Relaxed structures: CdZnS2

The Zn and Cd atoms of CdZnS2 were arranged in different patterns on the sites that they share. All patterns used one cell of 16 atoms with 8 of these sites, and the atoms and the lattice relaxed.

CdZnS2 (P-4m2), relaxed in LDA (SIESTA):
{"group": "P-4m2", "cell": {"a": 3.905, "c": 5.616}, "sites": [["Cd", "1b", 0.5, 0.5, 0], ["S", "2g", 0, 0.5, 0.274], ["Zn", "1d", 0, 0, 0.5]]}

CdZnS2 (Ima2), relaxed in r2SCAN (VASP):
{"group": "Ima2", "cell": {"a": 7.963, "b": 8.003, "c": 11.235}, "sites": [["Cd", "4a", 0, 0, 0.2477], ["Cd", "4b", 0.25, 0.2464, 0.9995], ["S", "4b", 0.25, 0.5133, 0.8821], ["S", "4b", 0.25, 0.5135, 0.3694], ["S", "8c", 0.013, 0.7366, 0.1253], ["Zn", "4a", 0, 0, 0.7503], ["Zn", "4b", 0.25, 0.75, 0.5003]]}

CdZnS2 (Ima2), relaxed in LDA (SIESTA):
{"group": "Ima2", "cell": {"a": 7.853, "b": 7.883, "c": 11.081}, "sites": [["Cd", "4a", 0, 0, 0.7523], ["Cd", "4b", 0.25, 0.2462, 0.0002], ["S", "4b", 0.25, 0.5117, 0.1185], ["S", "4b", 0.25, 0.5124, 0.6303], ["S", "8c", 0.012, 0.7375, 0.8748], ["Zn", "4a", 0, 0, 0.2491], ["Zn", "4b", 0.25, 0.7492, 0.4999]]}

CdZnS2 (F-43m), relaxed in r2SCAN (VASP):
{"group": "F-43m", "cell": {"a": 11.278}, "sites": [["Cd", "16e", 0.1231, 0.1231, 0.3769], ["S", "4c", 0.25, 0.25, 0.25], ["S", "4d", 0.25, 0.25, 0.75], ["S", "24f", 0, 0, 0.2369], ["Zn", "16e", 0.125, 0.125, 0.875]]}

CdZnS2 (F-43m), relaxed in LDA (SIESTA):
{"group": "F-43m", "cell": {"a": 11.115}, "sites": [["Cd", "16e", 0.1231, 0.1231, 0.6231], ["S", "4c", 0.25, 0.25, 0.25], ["S", "4d", 0.25, 0.25, 0.75], ["S", "24f", 0, 0, 0.2378], ["Zn", "16e", 0.1256, 0.1256, 0.1256]]}
